Trigonal TlS3Cl from first principles

TlS3Cl was derived from TlO3Cl (R3m) by replacing O by S.

Our DFT code relaxed the cell in r2SCAN, with our DFT code's soft PAW datasets, plane waves to 500 eV, Gaussian smearing of 0.02 eV. That geometry also served for the hybrid HSE06 (our DFT code). A copy was also relaxed with PBEsol (VASP).

Computing times, on virtual CPUs of a shared Intel Xeon server
Method | k-points | One run
r2SCAN (our DFT code) | 6×6×6 | 37 s on 1 CPU
PBEsol (VASP) | 6×6×6 | not given
r2SCAN (our DFT code, second run) | 6×6×6 | 33 s on 1 CPU
TM (VASP) | 6×6×6 | not given
B3PW91 (VASP) | 4×4×4 | not given
HSE06 (our DFT code) | 4×4×4 | 83 s on 1 CPU
RPA@r2SCAN (VASP) | n/a | not given
One run is the wall time to compute the 5-atom cell from scratch, at fixed geometry with those k-points, plus any analysis of its bands, orbitals and charges, which differs between methods. The RPA's time for a cell covers about twenty starts of its program, on the primitive cell and several k-meshes, which count as one run.

An atom moved by 1.3 Å as the cell relaxed, so its bonds may not be those that it was built with. A machine-learned potential finds that this structure, once disturbed, distorts and gains at least 69 meV per atom. Spin-orbit coupling is left out of the properties listed below, though the crystal holds Tl. The formation energy's elemental references include the S8 molecule.

The crystal is trigonal (R3m). Its primitive cell in extended XYZ format, in Å:
5
Lattice="3.7109 2.1425 3.1595 -3.7109 2.1425 3.1595 0 -4.285 3.1595" pbc="T T T"
S -1.045 0.603 7.221
S 0 -1.207 7.221
S 1.045 0.603 7.221
Cl 0 0 3.642
Tl 0 0 0.823

Property | Method and value
Band gap (eV) | r2SCAN gives 1.82, HSE06 gives 2.77, PBEsol gives 1.47
Formation energy (eV/atom) | r2SCAN gives −0.084, PBEsol gives −0.018
Volume per atom (Å³) | r2SCAN gives 30.14, PBEsol gives 27.52
Long-wavelength refractive index | r2SCAN gives 2.07, PBEsol gives 2.35

In r2SCAN the gap is indirect; the valence edge is mainly S p; the conduction edge is mainly S p. LDA in our DFT code disagrees on the volume per atom, giving 25.37 Å³. The machine-learned potential SevenNet-l3i5 has no result, as it relaxes the crystal to another structure.

At 0 K, r2SCAN finds it unstable, with imaginary vibration at the zone centre (down to 63i cm⁻¹). The RPA's numerical error is about 5 meV per atom in a crystal with a clear gap and 15 in one without, or at times three times that, so it doesn't resolve smaller differences. In RPA@r2SCAN (VASP), at the r2SCAN geometry, this crystal's formation energy from the elements is −0.158 eV/atom.